Relaxed structures: TmPd2In

The amount of Cd in TmPd2In was varied, by putting it in place of one In atom in cells of 32 and 16 atoms. In each cell the atoms and the lattice relaxed.

Cd substituting for In in TmPd2In (Fm-3m), 12.5% Cd, spin-polarized, relaxed in PBEsol:
{"group": "Fm-3m", "cell": {"a": 13.333}, "sites": [["Cd", "4b", 0, 0, 0.5], ["In", "4a", 0, 0, 0], ["In", "24d", 0, 0.25, 0.25], ["Pd", "32f", 0.1247, 0.1247, 0.1247], ["Pd", "32f", 0.1259, 0.1259, 0.3741], ["Tm", "8c", 0.25, 0.25, 0.25], ["Tm", "24e", 0, 0, 0.2513]]}

Cd substituting for In in TmPd2In (Fm-3m), 25% Cd, spin-polarized, relaxed in PBEsol:
{"group": "Pm-3m", "cell": {"a": 6.664}, "sites": [["Cd", "1b", 0.5, 0.5, 0.5], ["In", "3d", 0, 0, 0.5], ["Pd", "8g", 0.2488, 0.2488, 0.2488], ["Tm", "1a", 0, 0, 0], ["Tm", "3c", 0, 0.5, 0.5]]}
